Relaxed structures: TaN

One point defect at a time was put into TaN: N vacancy; Ta vacancy. The perfect cell has 36 atoms. Its lattice was held, and the atoms relaxed.

A neutral N vacancy in TaN (P63/mmc), 36-atom cell, relaxed in r2SCAN (VASP):
{"group": "R-3m", "cell": {"a": 8.856, "c": 16.934}, "sites": [["N", "3b", 0, 0, 0.5], ["N", "6c", 0, 0, 0.165], ["N", "6c", 0, 0, 0.333], ["N", "18f", 0, 0.3377, 0], ["N", "18g", 0, 0.331, 0.5], ["Ta", "18h", 0.1086, 0.5543, 0.5856], ["Ta", "18h", 0.1108, 0.5554, 0.2504], ["Ta", "18h", 0.111, 0.2221, 0.2493]]}

A neutral N vacancy in TaN (P63/mmc), 36-atom cell, relaxed in PBE (VASP):
{"group": "R-3m", "cell": {"a": 8.908, "c": 16.908}, "sites": [["N", "3b", 0, 0, 0.5], ["N", "6c", 0, 0, 0.1644], ["N", "6c", 0, 0, 0.3328], ["N", "18f", 0, 0.3384, 0], ["N", "18g", 0, 0.3304, 0.5], ["Ta", "18h", 0.1085, 0.5543, 0.586], ["Ta", "18h", 0.1108, 0.5554, 0.2505], ["Ta", "18h", 0.111, 0.2219, 0.249]]}

A neutral Ta vacancy in TaN (P63/mmc), 36-atom cell, relaxed in r2SCAN (VASP):
{"group": "R3m", "cell": {"a": 8.856, "c": 16.934}, "sites": [["N", "9b", 0.0976, 0.5488, 0.7198], ["N", "9b", 0.0995, 0.5498, 0.8895], ["N", "9b", 0.11, 0.555, 0.3907], ["N", "9b", 0.1103, 0.2206, 0.8895], ["N", "9b", 0.1104, 0.5552, 0.2223], ["N", "9b", 0.1107, 0.2215, 0.3881], ["Ta", "3a", 0, 0, 0.472], ["Ta", "3a", 0, 0, 0.8065], ["Ta", "9b", 0.2205, 0.1103, 0.976], ["Ta", "9b", 0.2205, 0.1103, 0.3008], ["Ta", "9b", 0.2218, 0.1109, 0.6398], ["Ta", "18c", 0.0041, 0.3338, 0.1389]]}

A neutral Ta vacancy in TaN (P63/mmc), 36-atom cell, relaxed in PBE (VASP):
{"group": "R3m", "cell": {"a": 8.908, "c": 16.908}, "sites": [["N", "9b", 0.098, 0.549, 0.0531], ["N", "9b", 0.0999, 0.55, 0.2229], ["N", "9b", 0.1101, 0.2202, 0.2229], ["N", "9b", 0.1103, 0.5552, 0.7239], ["N", "9b", 0.1105, 0.221, 0.7212], ["N", "9b", 0.1106, 0.5553, 0.5558], ["Ta", "3a", 0, 0, 0.1398], ["Ta", "3a", 0, 0, 0.8054], ["Ta", "9b", 0.2205, 0.1103, 0.634], ["Ta", "9b", 0.2206, 0.1103, 0.3094], ["Ta", "9b", 0.2217, 0.1109, 0.9732], ["Ta", "18c", 0.0002, 0.3371, 0.1389]]}
